Tetragonal SnPtNi6 from first principles

This crystal was modelled from MnNi3 (Pm-3m) by making a 2 + 2 superlattice of Mn and Sn (001) planes, then replacing Mn by Pt.

How was it computed?
Structure relaxed by r2SCAN in the program VASP. Relaxed separately: PBEsol (VASP) and the machine-learned potential MACE-MPA-0.

Computing times, on virtual CPUs of a shared Intel Xeon server
Method | k-points | One run
r2SCAN (VASP) | 8×8×2 | not given
PBEsol (VASP) | 8×8×2 | not given
rSCAN (VASP) | 8×8×2 | not given
MACE-MPA-0 | n/a | under 1 s on 1 CPU
PBEsol+DMFT (w2dynamics) | 10×10×2 | 18 min on 16 CPUs
One run is the wall time to compute the 16-atom cell from scratch, at fixed geometry with those k-points, plus any analysis of its bands, orbitals and charges, which differs between methods. DMFT's k-points and times are for primitive cells, which can have fewer atoms, and one run covers its bands and all the iterations of its loop.

r2SCAN tends to overstate a metal's moments. Optical values are for the mean permittivity over polarisations, from direct transitions, broadened by 0.1 eV or more, and lack excitons, local fields and phonons. They have a k-mesh of their own (12×12×4), which can leave them a few per cent off. Free electrons have Gaussian fillings of 0.2 eV here, and an assumed damping of 0.1 eV. In tests on known metals, the reflectance of orange or red light was typically 5 points off, but up to 30 in coloured ones such as copper and gold. Bulk SnPtNi6 was computed with parallel spins. At its relaxed geometry under PBEsol, one antiparallel start ends about 25 meV per magnetic atom higher, and no other order was tried. That test may not hold for r2SCAN, which finds much larger moments.

Where are the atoms?
The crystal is tetragonal (P4/mmm). Its primitive cell in POSCAR format:
SnPtNi6
1.0
3.6633 0 0
0 3.6633 0
0 0 14.5958
Sn Pt Ni
2 2 12
Direct
0 0 0.9975
0 0 0.2525
0 0 0.5037
0 0 0.7463
0 0.5 0.125
0 0.5 0.3806
0 0.5 0.625
0 0.5 0.8694
0.5 0 0.125
0.5 0 0.3806
0.5 0 0.625
0.5 0 0.8694
0.5 0.5 0.9975
0.5 0.5 0.2525
0.5 0.5 0.5009
0.5 0.5 0.7491

What is known of its stability?
At 0 K, MACE-MPA-0 finds no imaginary vibration in a supercell of 64 atoms.

What does the calculation predict?
Formation energy (eV/atom): r2SCAN gives −0.098, PBEsol gives −0.137, MACE-MPA-0 gives −0.111
Spin moment per atom (μB): r2SCAN gives 0.35, PBEsol gives 0.23
Volume per atom (Å³): r2SCAN gives 12.24, PBEsol gives 12.03, MACE-MPA-0 gives 12.56
Reflectance at 589 nm (%): r2SCAN gives 67.7, PBEsol gives 68.2

It has no band gap in r2SCAN, and the states at the Fermi level are mainly Ni d. Dynamical mean-field theory (PBEsol+DMFT in w2dynamics; U = 8.5 eV and J = 0.93 eV on Ni d) describes the paramagnet at 600 K. Such results depend on U and J. The paramagnet is a Fermi liquid. It has a mass enhancement of 1.9 and no large unscreened d moment.